Crystal record: Nd3FeAlS7 (P63)

The starting structure is Materials Project mp-1190721.

Method
VASP relaxed the atoms and the lattice in PBE, with PBE PAW potentials (Al, S, Fe_pv, Nd_3), a 520 eV cutoff, Gaussian smearing of 0.05 eV and 3×3×4 k-points along the computed cell's own vectors. The spins are collinear and spin–orbit coupling is left out, so no moment has an orbital part. An atom's moment is the part within a sphere round it, so the atoms' moments needn't add up to the cell's.

Computing times, on virtual CPUs of a shared Intel Xeon server
Method | k-points | Work | Runs | Total CPU time
PBE (VASP) | 3×3×4 | 1 cell of 24 atoms, relaxed | 3 | 7.9 h
A total includes any relaxation, mostly from another method's geometry, and further runs for band edges, spin states, other properties or references, whose cells and meshes can differ.

The 4f electrons of Nd are frozen in the core, as in Nd³⁺, so no computed moment includes theirs. By Hund's rules the free ion has 3.27 μB, from spin and orbit together, and a crystal's field can lower that. The PBE formation energy is against the pure elements, each relaxed by the same method. It includes the fitted corrections of Wang et al. (2021) that the Materials Project uses: −0.503 eV for each S. In a test on known compounds, such values lay typically 0.05 eV per atom from measured enthalpies, and over 0.18 in one case of ten. It doesn't show whether the crystal is stable against other compounds.

Structure
The crystal is hexagonal (P63). Its 24-atom cell in POSCAR format:
Nd3FeAlS7
1.0
9.7528 0 0
-4.8764 8.4462 0
0 0 6.2845
Al S Fe Nd
2 14 2 6
Direct
0.6667 0.3333 0.3544
0.3333 0.6667 0.8544
0.907 0.1176 0.1756
0.8824 0.7894 0.1756
0.2106 0.093 0.1756
0.093 0.8824 0.6756
0.1176 0.2106 0.6756
0.7894 0.907 0.6756
0.5629 0.0894 0.4965
0.9106 0.4735 0.4965
0.5265 0.4371 0.4965
0.4371 0.9106 0.9965
0.0894 0.5265 0.9965
0.4735 0.5629 0.9965
0.6667 0.3333 0.9987
0.3333 0.6667 0.4987
0 0 0.9294
0 0 0.4294
0.8374 0.2123 0.7791
0.7877 0.6251 0.7791
0.3749 0.1626 0.7791
0.1626 0.7877 0.2791
0.2123 0.3749 0.2791
0.6251 0.8374 0.2791

Spin moments in μB, without the 4f electrons of Nd, in the same order of atoms:
PBE: 0.00 0.00 0.00 0.00 0.00 0.00 0.00 0.00 0.00 0.00 0.00 0.00 0.00 0.00 0.00 0.00 0.00 0.00 0.00 0.00 0.00 0.00 0.00 0.00

Results
Property | Method and value
Net spin moment of the 24-atom cell, without the 4f electrons of Nd | PBE gives 0.00 μB
Formation energy | PBE gives −1.859 eV/atom
Volume | PBE gives 21.57 Å³ per atom

In PBE the state given has no atom with a moment of 0.1 μB or more, and a gap at the computed k-points. Its spins started with sizes of 5 μB on Fe. The crystal was first relaxed from a start with parallel spins, and one other pattern of signs was then tried at that geometry. That ended with much the same moments as the first. An order that wasn't tried may lie lower. The relaxation kept the symmetry of the atoms and their starting spins. Any distortions of under 0.02 Å were then averaged out.